Relaxed structures: HfSnS2Se2

In HfSnS2Se2, every Sn atom was replaced by Ti, Zr, W or Pt. Each began in the structure of HfSnS2Se2, and the atoms and the lattice relaxed within its symmetry.

HfSnS2Se2 (Cm), relaxed in rVV10 (our DFT code):
{"group": "Cm", "cell": {"a": 13.75, "b": 3.741, "c": 6.699, "beta": 118.17}, "sites": [["Hf", "2a", 0.0245, 0.5, 0.525], ["S", "2a", 0.1196, 0.5, 0.9576], ["S", "2a", 0.1282, 0, 0.4631], ["Se", "2a", 0.3697, 0, 0.065], ["Se", "2a", 0.3721, 0.5, 0.5178], ["Sn", "2a", 0.4859, 0.5, 0.9714]]}

HfSnS2Se2 (Cm), relaxed in r2SCAN+rVV10 (our DFT code):
{"group": "Cm", "cell": {"a": 13.73, "b": 3.709, "c": 6.517, "beta": 117.25}, "sites": [["Hf", "2a", 0.0171, 0.5, 0.5199], ["S", "2a", 0.1191, 0.5, 0.9587], ["S", "2a", 0.122, 0, 0.4507], ["Se", "2a", 0.3729, 0, 0.0545], ["Se", "2a", 0.3757, 0.5, 0.5297], ["Sn", "2a", 0.4931, 0.5, 0.9865]]}

HfSnS2Se2 (Cm), relaxed in optB88-vdW (CP2K):
{"group": "Cm", "cell": {"a": 13.682, "b": 3.732, "c": 6.661, "beta": 118.02}, "sites": [["Hf", "2a", 0.0232, 0.5, 0.523], ["S", "2a", 0.1201, 0.5, 0.9546], ["S", "2a", 0.1278, 0, 0.4671], ["Se", "2a", 0.3699, 0, 0.0654], ["Se", "2a", 0.3726, 0.5, 0.5182], ["Sn", "2a", 0.4863, 0.5, 0.9717]]}

HfTiS2Se2 (Cm), relaxed in rVV10 (our DFT code):
{"group": "Cm", "cell": {"a": 13.493, "b": 3.629, "c": 6.279, "beta": 117.6}, "sites": [["Hf", "2a", 0.0095, 0.5, 0.5101], ["S", "2a", 0.1195, 0.5, 0.2735], ["S", "2a", 0.1241, 0, 0.8016], ["Se", "2a", 0.3701, 0.5, 0.1954], ["Se", "2a", 0.3714, 0, 0.7119], ["Ti", "2a", 0.0053, 0, 0.0076]]}

HfTiS2Se2 (Cm), relaxed in r2SCAN+rVV10 (our DFT code):
{"group": "Cm", "cell": {"a": 13.482, "b": 3.593, "c": 6.217, "beta": 117.35}, "sites": [["Hf", "2a", 0.4913, 0, 0.4911], ["S", "2a", 0.3778, 0.5, 0.2002], ["S", "2a", 0.3821, 0, 0.7278], ["Se", "2a", 0.126, 0.5, 0.2852], ["Se", "2a", 0.1274, 0, 0.8019], ["Ti", "2a", 0.4955, 0.5, 0.9938]]}

HfZrS2Se2 (Cm), relaxed in rVV10 (our DFT code):
{"group": "Cm", "cell": {"a": 13.677, "b": 3.745, "c": 6.487, "beta": 118.28}, "sites": [["Hf", "2a", 0.0063, 0.5, 0.5065], ["S", "2a", 0.1226, 0, 0.4592], ["S", "2a", 0.1235, 0.5, 0.9533], ["Se", "2a", 0.37, 0.5, 0.5357], ["Se", "2a", 0.3702, 0, 0.038], ["Zr", "2a", 0.0074, 0, 0.0073]]}

HfWS2Se2 (Cm), unstable to distortion according to a learned potential, relaxed in r2SCAN+rVV10 (our DFT code):
{"group": "Cm", "cell": {"a": 13.533, "b": 3.465, "c": 6.028, "beta": 115.81}, "sites": [["Hf", "2a", 0.0083, 0.5, 0.5075], ["S", "2a", 0.1231, 0.5, 0.2742], ["S", "2a", 0.1268, 0, 0.8034], ["Se", "2a", 0.3683, 0.5, 0.1975], ["Se", "2a", 0.3703, 0, 0.7129], ["W", "2a", 0.0031, 0, 0.0046]]}

HfPtS2Se2 (Cm), unstable to distortion according to a learned potential, relaxed in rVV10 (our DFT code):
{"group": "Cm", "cell": {"a": 12.919, "b": 3.703, "c": 6.147, "beta": 112.74}, "sites": [["Hf", "2a", 0.0074, 0.5, 0.5405], ["Pt", "2a", 0.0047, 0, 0.9857], ["S", "2a", 0.1121, 0, 0.4149], ["S", "2a", 0.1332, 0.5, 0.9618], ["Se", "2a", 0.3597, 0.5, 0.5506], ["Se", "2a", 0.383, 0, 0.0464]]}

HfPtS2Se2 (Cm), unstable to distortion according to a learned potential, relaxed in r2SCAN+rVV10 (our DFT code):
{"group": "Cm", "cell": {"a": 12.998, "b": 3.644, "c": 6.054, "beta": 112.34}, "sites": [["Hf", "2a", 0.0068, 0.5, 0.5378], ["Pt", "2a", 0.0042, 0, 0.9863], ["S", "2a", 0.1108, 0, 0.4121], ["S", "2a", 0.1283, 0.5, 0.9612], ["Se", "2a", 0.3635, 0.5, 0.5553], ["Se", "2a", 0.3863, 0, 0.0473]]}

HfPtS2Se2 (Cm), unstable to distortion according to a learned potential, relaxed in optB88-vdW (CP2K):
{"group": "Cm", "cell": {"a": 12.956, "b": 3.671, "c": 6.059, "beta": 112.48}, "sites": [["Hf", "2a", 0.0064, 0.5, 0.5397], ["Pt", "2a", 0.0056, 0, 0.9856], ["S", "2a", 0.1119, 0, 0.4179], ["S", "2a", 0.1321, 0.5, 0.9611], ["Se", "2a", 0.3603, 0.5, 0.5489], ["Se", "2a", 0.3838, 0, 0.0469]]}

HfPtS2Se2 (Cm), held on the lattice of HfSnS2Se2, relaxed in rVV10 (our DFT code):
{"group": "Cm", "cell": {"a": 13.75, "b": 3.741, "c": 6.699, "beta": 118.16}, "sites": [["Hf", "2a", 0.0145, 0.5, 0.533], ["Pt", "2a", 0.0007, 0, 0.9935], ["S", "2a", 0.1088, 0, 0.4202], ["S", "2a", 0.1162, 0.5, 0.9615], ["Se", "2a", 0.3749, 0.5, 0.554], ["Se", "2a", 0.3849, 0, 0.0378]]}

HfPtS2Se2 (Cm), held on the lattice of HfSnS2Se2, relaxed in r2SCAN+rVV10 (our DFT code):
{"group": "Cm", "cell": {"a": 13.73, "b": 3.709, "c": 6.518, "beta": 117.26}, "sites": [["Hf", "2a", 0.0126, 0.5, 0.5285], ["Pt", "2a", 0.0009, 0, 0.9944], ["S", "2a", 0.1081, 0, 0.418], ["S", "2a", 0.1124, 0.5, 0.9618], ["Se", "2a", 0.3777, 0.5, 0.5582], ["Se", "2a", 0.3883, 0, 0.0391]]}
